Relaxed structures: Ca6SeTe3S2

In Ca6SeTe3S2, every Ca atom was replaced by Zn, Sr, Cd or Ba. Each began in the structure of Ca6SeTe3S2, and the atoms and the lattice relaxed within its symmetry.

Ca6SeTe3S2 (C2), relaxed in PBEsol:
{"group": "C2", "cell": {"a": 7.376, "b": 12.783, "c": 7.369, "beta": 110.13}, "sites": [["Ca", "4c", 0.2411, 0.5179, 0.2557], ["Ca", "4c", 0.2414, 0.3206, 0.7427], ["Ca", "4c", 0.2421, 0.6613, 0.7473], ["S", "2a", 0, 0.6676, 0], ["S", "2b", 0, 0.1665, 0.5], ["Se", "2b", 0, 0.4985, 0.5], ["Te", "2a", 0, 0.3354, 0], ["Te", "2a", 0, 0.9944, 0], ["Te", "2b", 0, 0.8379, 0.5]]}

Sr6SeTe3S2 (C2), relaxed in PBEsol:
{"group": "C2", "cell": {"a": 7.769, "b": 13.464, "c": 7.763, "beta": 110.07}, "sites": [["S", "2a", 0, 0.6676, 0], ["S", "2b", 0, 0.1664, 0.5], ["Se", "2b", 0, 0.4984, 0.5], ["Sr", "4c", 0.2421, 0.322, 0.7433], ["Sr", "4c", 0.2421, 0.5162, 0.2556], ["Sr", "4c", 0.2429, 0.6617, 0.7476], ["Te", "2a", 0, 0.3354, 0], ["Te", "2a", 0, 0.9947, 0], ["Te", "2b", 0, 0.8376, 0.5]]}

Sr6SeTe3S2 (C2), held on the lattice of Ca6SeTe3S2, relaxed in PBEsol:
{"group": "C2", "cell": {"a": 7.376, "b": 12.783, "c": 7.369, "beta": 110.13}, "sites": [["S", "2a", 0, 0.6703, 0], ["S", "2b", 0, 0.1653, 0.5], ["Se", "2b", 0, 0.4956, 0.5], ["Sr", "4c", 0.2405, 0.5167, 0.2537], ["Sr", "4c", 0.2412, 0.3216, 0.742], ["Sr", "4c", 0.243, 0.6616, 0.7456], ["Te", "2a", 0, 0.3358, 0], ["Te", "2a", 0, 0.993, 0], ["Te", "2b", 0, 0.8401, 0.5]]}
